Relaxed structures: Mn2CoGa

In Mn2CoGa, one Co atom in 8 was replaced by Ti or V. All runs used one cell of 32 atoms, in which the atoms and the lattice relaxed.

Ti substituting for Co in Mn2CoGa (F-43m), 1 in 8, spin-polarized, relaxed in r2SCAN (doubtful):
{"group": "F-43m", "cell": {"a": 11.848}, "sites": [["Co", "4c", 0.25, 0.25, 0.25], ["Co", "24f", 0, 0, 0.2513], ["Ga", "16e", 0.1197, 0.1197, 0.8803], ["Ga", "16e", 0.1261, 0.1261, 0.3739], ["Mn", "4a", 0, 0, 0], ["Mn", "4b", 0, 0, 0.5], ["Mn", "16e", 0.1209, 0.1209, 0.6209], ["Mn", "16e", 0.1264, 0.1264, 0.1264], ["Mn", "24g", 0.0043, 0.25, 0.75], ["Ti", "4d", 0.25, 0.25, 0.75]]}

Ti substituting for Co in Mn2CoGa (F-43m), 1 in 8, spin-polarized, relaxed in PBEsol (doubtful):
{"group": "F-43m", "cell": {"a": 11.385}, "sites": [["Co", "4c", 0.25, 0.25, 0.25], ["Co", "24f", 0, 0, 0.2513], ["Ga", "16e", 0.1205, 0.1205, 0.8795], ["Ga", "16e", 0.1252, 0.1252, 0.3748], ["Mn", "4a", 0, 0, 0], ["Mn", "4b", 0, 0, 0.5], ["Mn", "16e", 0.1254, 0.1254, 0.1254], ["Mn", "16e", 0.1268, 0.1268, 0.6268], ["Mn", "24g", 0.0009, 0.25, 0.25], ["Ti", "4d", 0.25, 0.25, 0.75]]}

Ti substituting for Co in Mn2CoGa (F-43m), 1 in 8, spin-polarized, relaxed in r2SCAN+rVV10 (doubtful):
{"group": "F-43m", "cell": {"a": 11.803}, "sites": [["Co", "4c", 0.25, 0.25, 0.25], ["Co", "24f", 0, 0, 0.2514], ["Ga", "16e", 0.1197, 0.1197, 0.8803], ["Ga", "16e", 0.1262, 0.1262, 0.3738], ["Mn", "4a", 0, 0, 0], ["Mn", "4b", 0, 0, 0.5], ["Mn", "16e", 0.1209, 0.1209, 0.6209], ["Mn", "16e", 0.1264, 0.1264, 0.1264], ["Mn", "24g", 0.0046, 0.25, 0.75], ["Ti", "4d", 0.25, 0.25, 0.75]]}

V substituting for Co in Mn2CoGa (F-43m), 1 in 8, spin-polarized, relaxed in r2SCAN (doubtful):
{"group": "F-43m", "cell": {"a": 11.833}, "sites": [["Co", "4c", 0.25, 0.25, 0.25], ["Co", "24f", 0, 0, 0.2513], ["Ga", "16e", 0.1206, 0.1206, 0.8794], ["Ga", "16e", 0.1256, 0.1256, 0.3744], ["Mn", "4a", 0, 0, 0], ["Mn", "4b", 0, 0, 0.5], ["Mn", "16e", 0.1229, 0.1229, 0.6229], ["Mn", "16e", 0.1257, 0.1257, 0.1257], ["Mn", "24g", 0.0023, 0.25, 0.75], ["V", "4d", 0.25, 0.25, 0.75]]}

V substituting for Co in Mn2CoGa (F-43m), 1 in 8, spin-polarized, relaxed in PBEsol (doubtful):
{"group": "F-43m", "cell": {"a": 11.364}, "sites": [["Co", "4c", 0.25, 0.25, 0.25], ["Co", "24f", 0, 0, 0.2526], ["Ga", "16e", 0.1214, 0.1214, 0.8786], ["Ga", "16e", 0.125, 0.125, 0.375], ["Mn", "4a", 0, 0, 0], ["Mn", "4b", 0, 0, 0.5], ["Mn", "16e", 0.125, 0.125, 0.125], ["Mn", "16e", 0.13, 0.13, 0.63], ["Mn", "24g", 0.0006, 0.25, 0.25], ["V", "4d", 0.25, 0.25, 0.75]]}

V substituting for Co in Mn2CoGa (F-43m), 1 in 8, spin-polarized, relaxed in r2SCAN+rVV10 (doubtful):
{"group": "F-43m", "cell": {"a": 11.793}, "sites": [["Co", "4c", 0.25, 0.25, 0.25], ["Co", "24f", 0, 0, 0.2514], ["Ga", "16e", 0.1206, 0.1206, 0.8794], ["Ga", "16e", 0.1258, 0.1258, 0.3742], ["Mn", "4a", 0, 0, 0], ["Mn", "4b", 0, 0, 0.5], ["Mn", "16e", 0.1228, 0.1228, 0.6228], ["Mn", "16e", 0.1259, 0.1259, 0.1259], ["Mn", "24g", 0.0028, 0.25, 0.75], ["V", "4d", 0.25, 0.25, 0.75]]}
